Relaxed structures: CoNiCu5

In CoNiCu5, one Ni atom in 5 was replaced by Al, Fe or Pt. All runs used one cell of 35 atoms, in which the atoms and the lattice relaxed.

CoNiCu5 (I4mm), spin-polarized, relaxed in r2SCAN:
{"group": "I4mm", "cell": {"a": 2.497, "c": 25.152}, "sites": [["Co", "2a", 0, 0, 0.5746], ["Cu", "2a", 0, 0, 0.0016], ["Cu", "2a", 0, 0, 0.2844], ["Cu", "2a", 0, 0, 0.4291], ["Cu", "2a", 0, 0, 0.7124], ["Cu", "2a", 0, 0, 0.8567], ["Ni", "2a", 0, 0, 0.1412]]}

CoNiCu5 (I4mm), spin-polarized, relaxed in PBEsol:
{"group": "I4mm", "cell": {"a": 2.489, "c": 24.941}, "sites": [["Co", "2a", 0, 0, 0.5746], ["Cu", "2a", 0, 0, 0.0023], ["Cu", "2a", 0, 0, 0.2843], ["Cu", "2a", 0, 0, 0.4296], ["Cu", "2a", 0, 0, 0.7119], ["Cu", "2a", 0, 0, 0.8569], ["Ni", "2a", 0, 0, 0.1405]]}

Al substituting for Ni in CoNiCu5 (I4mm), 1 in 5, spin-polarized, relaxed in r2SCAN:
{"group": "I4", "cell": {"a": 5.573, "c": 25.436}, "sites": [["Al", "2a", 0, 0, 0.9435], ["Co", "2a", 0, 0, 0.3746], ["Co", "8c", 0.1008, 0.3016, 0.8726], ["Cu", "2a", 0, 0, 0.0852], ["Cu", "2a", 0, 0, 0.2285], ["Cu", "2a", 0, 0, 0.5127], ["Cu", "2a", 0, 0, 0.6571], ["Cu", "2a", 0, 0, 0.8006], ["Cu", "8c", 0.0987, 0.2992, 0.3006], ["Cu", "8c", 0.0998, 0.3003, 0.157], ["Cu", "8c", 0.1003, 0.2995, 0.5853], ["Cu", "8c", 0.1005, 0.2999, 0.7288], ["Cu", "8c", 0.1023, 0.3028, 0.0137], ["Ni", "8c", 0.0953, 0.301, 0.4415]]}

Al substituting for Ni in CoNiCu5 (I4mm), 1 in 5, spin-polarized, relaxed in PBEsol:
{"group": "I4", "cell": {"a": 5.563, "c": 25.134}, "sites": [["Al", "2a", 0, 0, 0.342], ["Co", "2a", 0, 0, 0.7741], ["Co", "8c", 0.1014, 0.303, 0.2727], ["Cu", "2a", 0, 0, 0.0573], ["Cu", "2a", 0, 0, 0.2019], ["Cu", "2a", 0, 0, 0.485], ["Cu", "2a", 0, 0, 0.6292], ["Cu", "2a", 0, 0, 0.9122], ["Cu", "8c", 0.0995, 0.2995, 0.7015], ["Cu", "8c", 0.0999, 0.3002, 0.5572], ["Cu", "8c", 0.1001, 0.2998, 0.1294], ["Cu", "8c", 0.1005, 0.2995, 0.9852], ["Cu", "8c", 0.1022, 0.3028, 0.4131], ["Ni", "8c", 0.0974, 0.3006, 0.8405]]}

Fe substituting for Ni in CoNiCu5 (I4mm), 1 in 5, spin-polarized, relaxed in r2SCAN:
{"group": "I4", "cell": {"a": 5.594, "c": 25.2}, "sites": [["Co", "2a", 0, 0, 0.3755], ["Co", "8c", 0.1003, 0.3, 0.8735], ["Cu", "2a", 0, 0, 0.0847], ["Cu", "2a", 0, 0, 0.2286], ["Cu", "2a", 0, 0, 0.5129], ["Cu", "2a", 0, 0, 0.6568], ["Cu", "2a", 0, 0, 0.8013], ["Cu", "8c", 0.0985, 0.299, 0.301], ["Cu", "8c", 0.0998, 0.3003, 0.1569], ["Cu", "8c", 0.1, 0.2997, 0.729], ["Cu", "8c", 0.1006, 0.2999, 0.5849], ["Cu", "8c", 0.1016, 0.3007, 0.013], ["Fe", "2a", 0, 0, 0.9399], ["Ni", "8c", 0.0935, 0.3009, 0.4418]]}

Fe substituting for Ni in CoNiCu5 (I4mm), 1 in 5, spin-polarized, relaxed in PBEsol:
{"group": "I4", "cell": {"a": 5.58, "c": 24.878}, "sites": [["Co", "2a", 0, 0, 0.3747], ["Co", "8c", 0.1013, 0.3002, 0.8744], ["Cu", "2a", 0, 0, 0.0844], ["Cu", "2a", 0, 0, 0.2296], ["Cu", "2a", 0, 0, 0.5121], ["Cu", "2a", 0, 0, 0.657], ["Cu", "2a", 0, 0, 0.8025], ["Cu", "8c", 0.0999, 0.3001, 0.157], ["Cu", "8c", 0.0999, 0.2998, 0.7297], ["Cu", "8c", 0.1, 0.2997, 0.3022], ["Cu", "8c", 0.1005, 0.3, 0.5845], ["Cu", "8c", 0.1005, 0.3, 0.012], ["Fe", "2a", 0, 0, 0.9381], ["Ni", "8c", 0.0973, 0.3, 0.4407]]}

Pt substituting for Ni in CoNiCu5 (I4mm), 1 in 5, spin-polarized, relaxed in r2SCAN:
{"group": "I4", "cell": {"a": 5.619, "c": 25.218}, "sites": [["Co", "2a", 0, 0, 0.3737], ["Co", "8c", 0.1031, 0.3085, 0.8725], ["Cu", "2a", 0, 0, 0.0853], ["Cu", "2a", 0, 0, 0.2285], ["Cu", "2a", 0, 0, 0.5132], ["Cu", "2a", 0, 0, 0.6572], ["Cu", "2a", 0, 0, 0.8012], ["Cu", "8c", 0.0997, 0.2996, 0.7287], ["Cu", "8c", 0.0998, 0.3, 0.1571], ["Cu", "8c", 0.1003, 0.2996, 0.5856], ["Cu", "8c", 0.1009, 0.2996, 0.3002], ["Cu", "8c", 0.1027, 0.3048, 0.0145], ["Ni", "8c", 0.0932, 0.2966, 0.4411], ["Pt", "2a", 0, 0, 0.9419]]}

Pt substituting for Ni in CoNiCu5 (I4mm), 1 in 5, spin-polarized, relaxed in PBEsol:
{"group": "I4", "cell": {"a": 5.6, "c": 24.998}, "sites": [["Co", "2a", 0, 0, 0.7734], ["Co", "8c", 0.1028, 0.3076, 0.2726], ["Cu", "2a", 0, 0, 0.0574], ["Cu", "2a", 0, 0, 0.2019], ["Cu", "2a", 0, 0, 0.4851], ["Cu", "2a", 0, 0, 0.6291], ["Cu", "2a", 0, 0, 0.9126], ["Cu", "8c", 0.0996, 0.2998, 0.1293], ["Cu", "8c", 0.0998, 0.2998, 0.5573], ["Cu", "8c", 0.1002, 0.2995, 0.9855], ["Cu", "8c", 0.1011, 0.2996, 0.701], ["Cu", "8c", 0.1027, 0.3049, 0.4139], ["Ni", "8c", 0.0948, 0.2971, 0.8402], ["Pt", "2a", 0, 0, 0.3413]]}
